Relaxed structures: TiPdSi2

Biaxial strain was applied to TiPdSi2 in the (010) plane. Positive strain is tensile. Indices refer to the conventional cell of the ordered crystal (Pmc21). The atoms and the rest of the lattice relaxed, so that the only stress is the imposed one.

TiPdSi2 (Pmc21), relaxed in PBE (VASP):
{"group": "Pmc2_1", "cell": {"a": 3.749, "b": 10.234, "c": 6.219}, "sites": [["Pd", "2a", 0, 0.3477, 0.1429], ["Pd", "2b", 0.5, 0.0612, 0.338], ["Si", "2a", 0, 0.047, 0.058], ["Si", "2a", 0, 0.4276, 0.5199], ["Si", "2b", 0.5, 0.2061, 0.9983], ["Si", "2b", 0.5, 0.2896, 0.4305], ["Ti", "2a", 0, 0.1896, 0.7073], ["Ti", "2b", 0.5, 0.4403, 0.805]]}

TiPdSi2 (Pmc21), -2% biaxial strain in the (010) plane, relaxed in PBE (VASP):
{"group": "Pmc2_1", "cell": {"a": 3.673, "b": 10.534, "c": 6.097}, "sites": [["Pd", "2a", 0, 0.3554, 0.1374], ["Pd", "2b", 0.5, 0.0628, 0.3415], ["Si", "2a", 0, 0.0469, 0.058], ["Si", "2a", 0, 0.4246, 0.5186], ["Si", "2b", 0.5, 0.2074, 0.0054], ["Si", "2b", 0.5, 0.2872, 0.425], ["Ti", "2a", 0, 0.19, 0.7081], ["Ti", "2b", 0.5, 0.439, 0.8059]]}

TiPdSi2 (Pmc21), -1% biaxial strain in the (010) plane, relaxed in PBE (VASP):
{"group": "Pmc2_1", "cell": {"a": 3.711, "b": 10.379, "c": 6.16}, "sites": [["Pd", "2a", 0, 0.3517, 0.1402], ["Pd", "2b", 0.5, 0.062, 0.3395], ["Si", "2a", 0, 0.0467, 0.058], ["Si", "2a", 0, 0.426, 0.5193], ["Si", "2b", 0.5, 0.2067, 0.0018], ["Si", "2b", 0.5, 0.2884, 0.4278], ["Ti", "2a", 0, 0.1897, 0.7078], ["Ti", "2b", 0.5, 0.4396, 0.8055]]}

TiPdSi2 (Pmc21), +1% biaxial strain in the (010) plane, relaxed in PBE (VASP):
{"group": "Pmc2_1", "cell": {"a": 3.785, "b": 10.098, "c": 6.284}, "sites": [["Pd", "2a", 0, 0.3444, 0.1439], ["Pd", "2b", 0.5, 0.0602, 0.3376], ["Si", "2a", 0, 0.0476, 0.0588], ["Si", "2a", 0, 0.4286, 0.5194], ["Si", "2b", 0.5, 0.2058, 0.9957], ["Si", "2b", 0.5, 0.2904, 0.433], ["Ti", "2a", 0, 0.1894, 0.7079], ["Ti", "2b", 0.5, 0.4412, 0.8037]]}

TiPdSi2 (Pmc21), +2% biaxial strain in the (010) plane, relaxed in PBE (VASP):
{"group": "Pmc2_1", "cell": {"a": 3.823, "b": 9.971, "c": 6.346}, "sites": [["Pd", "2a", 0, 0.3414, 0.1436], ["Pd", "2b", 0.5, 0.0585, 0.3386], ["Si", "2a", 0, 0.0487, 0.0606], ["Si", "2a", 0, 0.4292, 0.5181], ["Si", "2b", 0.5, 0.2058, 0.9935], ["Si", "2b", 0.5, 0.2906, 0.4352], ["Ti", "2a", 0, 0.1892, 0.7088], ["Ti", "2b", 0.5, 0.4423, 0.8016]]}

TiPdSi2 (Pmc21), +2% biaxial strain in the (010) plane, other dimensions held, relaxed in PBE (VASP):
{"group": "Pmc2_1", "cell": {"a": 3.823, "b": 10.233, "c": 6.346}, "sites": [["Pd", "2a", 0, 0.3466, 0.1455], ["Pd", "2b", 0.5, 0.0635, 0.3338], ["Si", "2a", 0, 0.0458, 0.0547], ["Si", "2a", 0, 0.4284, 0.5206], ["Si", "2b", 0.5, 0.2059, 0.9975], ["Si", "2b", 0.5, 0.2913, 0.4332], ["Ti", "2a", 0, 0.1897, 0.7093], ["Ti", "2b", 0.5, 0.4408, 0.8054]]}
